Relaxed structures: CsClF2

In CsClF2, one Cl atom in 8 was replaced by S, Se or Br. All runs used one cell of 32 atoms, in which the atoms and the lattice relaxed.

CsClF2 (C2/m), relaxed in r2SCAN:
{"group": "C2/m", "cell": {"a": 8.562, "b": 4.925, "c": 5.578, "beta": 103.44}, "sites": [["Cl", "2d", 0, 0.5, 0.5], ["Cs", "2a", 0, 0, 0], ["F", "4i", 0.1423, 0.5, 0.8099]]}

CsClF2 (C2/m), relaxed in HSE06:
{"group": "C2/m", "cell": {"a": 8.616, "b": 4.937, "c": 5.981, "beta": 107.68}, "sites": [["Cl", "2d", 0, 0.5, 0.5], ["Cs", "2a", 0, 0, 0], ["F", "4i", 0.1302, 0.5, 0.8081]]}

CsClF2 (C2/m), relaxed in LC-ωPBE:
{"group": "C2/m", "cell": {"a": 8.633, "b": 4.946, "c": 5.939, "beta": 106.94}, "sites": [["Cl", "2d", 0, 0.5, 0.5], ["Cs", "2a", 0, 0, 0], ["F", "4i", 0.1314, 0.5, 0.8036]]}

S substituting for Cl in CsClF2 (C2/m), 1 in 8, spin-polarized, relaxed in r2SCAN:
{"group": "C2/m", "cell": {"a": 18.228, "b": 9.948, "c": 11.005, "beta": 114.45}, "sites": [["Cl", "2d", 0, 0.5, 0.5], ["Cl", "4i", 0.2484, 0, 0.9957], ["Cl", "8j", 0.1243, 0.2484, 0.2502], ["Cs", "2a", 0, 0, 0], ["Cs", "2b", 0, 0.5, 0], ["Cs", "4i", 0.2499, 0.5, 0.4961], ["Cs", "8j", 0.1257, 0.2537, 0.7494], ["F", "4i", 0.1107, 0, 0.5852], ["F", "4i", 0.1126, 0.5, 0.5778], ["F", "4i", 0.136, 0, 0.9132], ["F", "4i", 0.1388, 0.5, 0.9215], ["F", "8j", 0.0117, 0.2498, 0.1679], ["F", "8j", 0.2369, 0.247, 0.3325], ["S", "2c", 0, 0, 0.5]]}

S substituting for Cl in CsClF2 (C2/m), 1 in 8, spin-polarized, relaxed in PBEsol:
{"group": "C2/m", "cell": {"a": 18.04, "b": 9.777, "c": 11.215, "beta": 114.7}, "sites": [["Cl", "2d", 0, 0.5, 0.5], ["Cl", "4i", 0.2488, 0, 0.9968], ["Cl", "8j", 0.1249, 0.2489, 0.2502], ["Cs", "2a", 0, 0, 0], ["Cs", "2b", 0, 0.5, 0], ["Cs", "4i", 0.249, 0.5, 0.4968], ["Cs", "8j", 0.1247, 0.253, 0.7487], ["F", "4i", 0.1117, 0, 0.5846], ["F", "4i", 0.1135, 0.5, 0.581], ["F", "4i", 0.1354, 0, 0.9122], ["F", "4i", 0.1375, 0.5, 0.9183], ["F", "8j", 0.0114, 0.25, 0.1661], ["F", "8j", 0.2384, 0.2478, 0.3344], ["S", "2c", 0, 0, 0.5]]}

S substituting for Cl in CsClF2 (C2/m), 1 in 8, spin-polarized, relaxed in HSE06:
{"group": "C2/m", "cell": {"a": 17.821, "b": 9.933, "c": 11.76, "beta": 111.64}, "sites": [["Cl", "2d", 0, 0.5, 0.5], ["Cl", "4i", 0.2492, 0, 0.9979], ["Cl", "8j", 0.1245, 0.2485, 0.2502], ["Cs", "2a", 0, 0, 0], ["Cs", "2b", 0, 0.5, 0], ["Cs", "4i", 0.248, 0.5, 0.4958], ["Cs", "8j", 0.1252, 0.2523, 0.749], ["F", "4i", 0.1084, 0, 0.5889], ["F", "4i", 0.1099, 0.5, 0.5864], ["F", "4i", 0.1397, 0, 0.9093], ["F", "4i", 0.1411, 0.5, 0.9133], ["F", "8j", 0.015, 0.25, 0.1619], ["F", "8j", 0.2342, 0.247, 0.3385], ["S", "2c", 0, 0, 0.5]]}

S substituting for Cl in CsClF2 (C2/m), 1 in 8, spin-polarized, relaxed in LC-ωPBE:
{"group": "C2/m", "cell": {"a": 17.964, "b": 9.959, "c": 11.668, "beta": 112.12}, "sites": [["Cl", "2d", 0, 0.5, 0.5], ["Cl", "4i", 0.2492, 0, 0.9978], ["Cl", "8j", 0.1245, 0.2485, 0.2502], ["Cs", "2a", 0, 0, 0], ["Cs", "2b", 0, 0.5, 0], ["Cs", "4i", 0.2484, 0.5, 0.4961], ["Cs", "8j", 0.1252, 0.2525, 0.7489], ["F", "4i", 0.1078, 0, 0.587], ["F", "4i", 0.109, 0.5, 0.5829], ["F", "4i", 0.1406, 0, 0.9124], ["F", "4i", 0.1419, 0.5, 0.9165], ["F", "8j", 0.0158, 0.2499, 0.165], ["F", "8j", 0.2333, 0.2472, 0.3355], ["S", "2c", 0, 0, 0.5]]}

Se substituting for Cl in CsClF2 (C2/m), 1 in 8, spin-polarized, relaxed in r2SCAN:
{"group": "C2/m", "cell": {"a": 18.246, "b": 9.932, "c": 11.033, "beta": 113.71}, "sites": [["Cl", "2d", 0, 0.5, 0.5], ["Cl", "4i", 0.2475, 0, 0.9933], ["Cl", "8j", 0.1224, 0.2464, 0.2501], ["Cs", "2a", 0, 0, 0], ["Cs", "2b", 0, 0.5, 0], ["Cs", "4i", 0.2477, 0.5, 0.4913], ["Cs", "8j", 0.1291, 0.2562, 0.7534], ["F", "4i", 0.1119, 0.5, 0.5779], ["F", "4i", 0.1168, 0, 0.5969], ["F", "4i", 0.1361, 0, 0.9135], ["F", "4i", 0.1404, 0.5, 0.9262], ["F", "8j", 0.0107, 0.2497, 0.1682], ["F", "8j", 0.2343, 0.2433, 0.3316], ["Se", "2c", 0, 0, 0.5]]}

Se substituting for Cl in CsClF2 (C2/m), 1 in 8, spin-polarized, relaxed in PBEsol:
{"group": "C2/m", "cell": {"a": 18.037, "b": 9.776, "c": 11.237, "beta": 113.85}, "sites": [["Cl", "2d", 0, 0.5, 0.5], ["Cl", "4i", 0.2481, 0, 0.995], ["Cl", "8j", 0.1225, 0.2465, 0.2498], ["Cs", "2a", 0, 0, 0], ["Cs", "2b", 0, 0.5, 0], ["Cs", "4i", 0.246, 0.5, 0.4907], ["Cs", "8j", 0.1285, 0.2551, 0.7527], ["F", "4i", 0.1129, 0.5, 0.5819], ["F", "4i", 0.118, 0, 0.5962], ["F", "4i", 0.1357, 0, 0.9124], ["F", "4i", 0.139, 0.5, 0.9219], ["F", "8j", 0.0099, 0.2502, 0.1655], ["F", "8j", 0.2353, 0.2431, 0.3337], ["Se", "2c", 0, 0, 0.5]]}

Se substituting for Cl in CsClF2 (C2/m), 1 in 8, spin-polarized, relaxed in HSE06:
{"group": "C2/m", "cell": {"a": 17.906, "b": 9.926, "c": 11.73, "beta": 110.98}, "sites": [["Cl", "2d", 0, 0.5, 0.5], ["Cl", "4i", 0.2489, 0, 0.9969], ["Cl", "8j", 0.1222, 0.2459, 0.2497], ["Cs", "2a", 0, 0, 0], ["Cs", "2b", 0, 0.5, 0], ["Cs", "4i", 0.2444, 0.5, 0.4894], ["Cs", "8j", 0.1292, 0.2539, 0.753], ["F", "4i", 0.1089, 0.5, 0.5867], ["F", "4i", 0.1143, 0, 0.5973], ["F", "4i", 0.1404, 0, 0.912], ["F", "4i", 0.1421, 0.5, 0.9175], ["F", "8j", 0.0137, 0.2501, 0.1626], ["F", "8j", 0.2309, 0.242, 0.3368], ["Se", "2c", 0, 0, 0.5]]}

Se substituting for Cl in CsClF2 (C2/m), 1 in 8, spin-polarized, relaxed in LC-ωPBE:
{"group": "C2/m", "cell": {"a": 18.037, "b": 9.947, "c": 11.63, "beta": 111.45}, "sites": [["Cl", "2d", 0, 0.5, 0.5], ["Cl", "4i", 0.2487, 0, 0.9967], ["Cl", "8j", 0.122, 0.2457, 0.2499], ["Cs", "2a", 0, 0, 0], ["Cs", "2b", 0, 0.5, 0], ["Cs", "4i", 0.2447, 0.5, 0.4894], ["Cs", "8j", 0.1294, 0.2541, 0.753], ["F", "4i", 0.108, 0.5, 0.5836], ["F", "4i", 0.114, 0, 0.596], ["F", "4i", 0.1411, 0, 0.9152], ["F", "4i", 0.143, 0.5, 0.9212], ["F", "8j", 0.0142, 0.2499, 0.1661], ["F", "8j", 0.2299, 0.2418, 0.3336], ["Se", "2c", 0, 0, 0.5]]}

Br substituting for Cl in CsClF2 (C2/m), 1 in 8, relaxed in r2SCAN:
{"group": "C2/m", "cell": {"a": 18.163, "b": 9.857, "c": 11.246, "beta": 113.82}, "sites": [["Br", "2c", 0, 0, 0.5], ["Cl", "2d", 0, 0.5, 0.5], ["Cl", "4i", 0.249, 0, 0.9975], ["Cl", "8j", 0.1236, 0.2486, 0.2497], ["Cs", "2a", 0, 0, 0], ["Cs", "2b", 0, 0.5, 0], ["Cs", "4i", 0.2483, 0.5, 0.4965], ["Cs", "8j", 0.1279, 0.2527, 0.7541], ["F", "4i", 0.1123, 0.5, 0.5839], ["F", "4i", 0.118, 0, 0.5941], ["F", "4i", 0.137, 0, 0.9163], ["F", "4i", 0.1385, 0.5, 0.921], ["F", "8j", 0.0114, 0.2502, 0.1664], ["F", "8j", 0.2359, 0.2472, 0.3329]]}

Br substituting for Cl in CsClF2 (C2/m), 1 in 8, relaxed in PBEsol:
{"group": "C2/m", "cell": {"a": 17.986, "b": 9.702, "c": 11.385, "beta": 113.71}, "sites": [["Br", "2c", 0, 0, 0.5], ["Cl", "2d", 0, 0.5, 0.5], ["Cl", "4i", 0.2494, 0, 0.9984], ["Cl", "8j", 0.1235, 0.2486, 0.2495], ["Cs", "2a", 0, 0, 0], ["Cs", "2b", 0, 0.5, 0], ["Cs", "4i", 0.2473, 0.5, 0.4961], ["Cs", "8j", 0.128, 0.2519, 0.7539], ["F", "4i", 0.1128, 0.5, 0.5861], ["F", "4i", 0.119, 0, 0.5937], ["F", "4i", 0.1367, 0, 0.9156], ["F", "4i", 0.1377, 0.5, 0.9186], ["F", "8j", 0.0107, 0.2504, 0.1648], ["F", "8j", 0.2363, 0.2469, 0.3341]]}

Br substituting for Cl in CsClF2 (C2/m), 1 in 8, relaxed in HSE06:
{"group": "C2/m", "cell": {"a": 17.709, "b": 9.875, "c": 11.95, "beta": 110.62}, "sites": [["Br", "2c", 0, 0, 0.5], ["Cl", "2d", 0, 0.5, 0.5], ["Cl", "4i", 0.2496, 0, 0.999], ["Cl", "8j", 0.1233, 0.2481, 0.2495], ["Cs", "2a", 0, 0, 0], ["Cs", "2b", 0, 0.5, 0], ["Cs", "4i", 0.2457, 0.5, 0.4947], ["Cs", "8j", 0.1282, 0.2512, 0.7536], ["F", "4i", 0.1084, 0.5, 0.592], ["F", "4i", 0.1149, 0, 0.5967], ["F", "4i", 0.1407, 0, 0.9112], ["F", "4i", 0.1414, 0.5, 0.9129], ["F", "8j", 0.0146, 0.2506, 0.1599], ["F", "8j", 0.2321, 0.2457, 0.3392]]}

Br substituting for Cl in CsClF2 (C2/m), 1 in 8, relaxed in LC-ωPBE:
{"group": "C2/m", "cell": {"a": 17.888, "b": 9.893, "c": 11.844, "beta": 111.17}, "sites": [["Br", "2c", 0, 0, 0.5], ["Cl", "2d", 0, 0.5, 0.5], ["Cl", "4i", 0.2495, 0, 0.9989], ["Cl", "8j", 0.1232, 0.248, 0.2496], ["Cs", "2a", 0, 0, 0], ["Cs", "2b", 0, 0.5, 0], ["Cs", "4i", 0.2462, 0.5, 0.4948], ["Cs", "8j", 0.1282, 0.2515, 0.7538], ["F", "4i", 0.1077, 0.5, 0.5882], ["F", "4i", 0.1143, 0, 0.5941], ["F", "4i", 0.1416, 0, 0.9149], ["F", "4i", 0.1422, 0.5, 0.9167], ["F", "8j", 0.0153, 0.2504, 0.1635], ["F", "8j", 0.2313, 0.2458, 0.3355]]}
